La2LiZnSi2 (P-6m2)

This crystal was built from La2CuZnSi2 (P-6m2) by replacing Cu by Li.

Structure relaxed by r2SCAN in our DFT code. Relaxed separately: PBEsol (our DFT code).

Computing times, on virtual CPUs of a shared AMD EPYC server
Method | k-points | One run
r2SCAN (our DFT code) | 10×10×4 | 40 s on 1 CPU
PBEsol (our DFT code) | 10×10×4 | 27 s on 1 CPU
MS2 (VASP) | 10×10×4 | not given
HSE06 (our DFT code) | 8×8×3 | 60 s on 2 CPUs
One run is the wall time to compute the 6-atom cell from scratch, at fixed geometry with those k-points, plus any analysis of its bands, orbitals and charges, which differs between methods.

The plasma energy is the unscreened one, from the bands' slopes on the Fermi surface, which was sampled on a fine grid of its own, and not on the k-mesh. It is not the plasmon's energy, which is shifted by transitions between bands. Among metals that have been measured, Drude fits to optical data mostly come within 10% of such values for simple and noble metals. They are up to about 40% lower for transition metals and their compounds, and lower still for strongly correlated ones. The mean over directions is a root mean square. The resistivity is only the part that phonons cause in a perfect, ordered crystal, by the Boltzmann equation with harmonic phonons and no thermal expansion. In tests, half of 74 compounds measured 1.1 to 2 times r2SCAN's value, or 1.2 to 2.1 times PBEsol's, in part from their defects. A quarter measured more, carbides often several times as much, and a few about a third less than was computed. With a mean free path under about 3 nm a real metal's resistivity begins to saturate. That is left out, and may be why PBEsol puts titanium's and vanadium's about 25% high. Vanadium's is 60% high in r2SCAN, which makes its coupling too strong. The mean over directions is the inverse of the mean conductivity, and is near a polycrystal's value.

The crystal is hexagonal, P-6m2 (No. 187), with a = 4.375 Å, c = 8.219 Å. Its sites are Si 1d (1/3, 2/3, 1/2), 1e (2/3, 1/3, 0); Li 1c (1/3, 2/3, 0); Zn 1f (2/3, 1/3, 1/2); La 2g (0, 0, 0.241).

Method | Formation energy (eV/atom) | Volume per atom (Å³) | Resistivity from phonons at 300 K (mean over directions), in μΩ cm | Drude plasma energy (mean over directions), in eV
r2SCAN | −0.622 | 22.71 | 95 | 2.83
PBEsol | −0.562 | 21.74 | 82 | 2.81

It has no band gap in r2SCAN, and the states at the Fermi level are mainly La d. It has none in HSE06 either. OFR2 in the program VASP has no result, as it failed a test of convergence.

At 0 K, r2SCAN finds no imaginary vibration in a supercell of 192 atoms, though the machine-learned potential PET-OMAD-S finds a vibration that is very soft or unstable.